Relaxed structures: In2S2Se

In In2S2Se, a fraction x of the Se atoms was replaced by Te. Every composition used one cell of 10 atoms with 2 of these sites, and the atoms and the lattice relaxed.

In2S2Se (C2), relaxed in SCAN (VASP):
{"group": "C2", "cell": {"a": 11.574, "b": 6.718, "c": 7.083, "beta": 122.1}, "sites": [["In", "4c", 0.095, 0.7549, 0.3084], ["In", "4c", 0.1108, 0.249, 0.8242], ["S", "2a", 0, 0.0475, 0], ["S", "2b", 0, 0.9545, 0.5], ["S", "4c", 0.1498, 0.5987, 0.0014], ["Se", "4c", 0.1503, 0.3964, 0.4966]]}

In2S2Se (C2), relaxed in rev-vdW-DF2 (CP2K):
{"group": "C2", "cell": {"a": 11.743, "b": 6.806, "c": 7.137, "beta": 122.32}, "sites": [["In", "4c", 0.0962, 0.7556, 0.3125], ["In", "4c", 0.1126, 0.2479, 0.8294], ["S", "2a", 0, 0.0451, 0], ["S", "2b", 0, 0.9585, 0.5], ["S", "4c", 0.1485, 0.5993, 0.0015], ["Se", "4c", 0.1491, 0.3953, 0.496]]}

In4S4TeSe (P1), relaxed in SCAN (VASP):
10
Lattice="5.8287 -3.3742 0.0144 5.8752 3.4564 0.11 -3.8377 0.0584 6.0633" pbc="T T T"
S 5.851 -3.059 0.044
In 3.865 -1.746 1.087
In 5.669 1.72 1.913
Se 5.709 -0.654 3.071
Te 2.117 -0.626 3.094
S 3.994 3.18 3.129
In 2.125 1.961 4.299
In 4.01 -1.567 5.112
S 0.286 0.733 6.072
S 3.786 0.791 6.15

In4S4TeSe (P1), relaxed in rev-vdW-DF2 (CP2K):
10
Lattice="5.9039 -3.4111 0.0381 5.9606 3.5101 0.1407 -3.8622 0.0596 6.0823" pbc="T T T"
S 5.94 -3.108 0.081
S 7.71 0.753 0.13
In 3.911 -1.761 1.046
In 5.744 1.739 1.988
Se 5.797 -0.685 3.099
Te 2.154 -0.631 3.128
S 4.075 3.265 3.182
In 2.179 2.01 4.324
In 4.095 -1.575 5.171
S 0.335 0.757 6.116

In2S2Te (C2), relaxed in SCAN (VASP):
{"group": "C2", "cell": {"a": 11.872, "b": 6.934, "c": 7.275, "beta": 121.68}, "sites": [["In", "4c", 0.077, 0.7617, 0.2996], ["In", "4c", 0.1163, 0.249, 0.8379], ["S", "2a", 0, 0.0413, 0], ["S", "2b", 0, 0.9604, 0.5], ["S", "4c", 0.1527, 0.5959, 0.0036], ["Te", "4c", 0.1522, 0.3926, 0.4911]]}

In2S2Te (C2), relaxed in rev-vdW-DF2 (CP2K):
{"group": "C2", "cell": {"a": 12.045, "b": 7.008, "c": 7.285, "beta": 121.09}, "sites": [["In", "4c", 0.0758, 0.7619, 0.2973], ["In", "4c", 0.1195, 0.2483, 0.8388], ["S", "2a", 0, 0.0417, 0], ["S", "2b", 0, 0.9646, 0.5], ["S", "4c", 0.1513, 0.5962, 0.0043], ["Te", "4c", 0.1528, 0.3904, 0.4859]]}
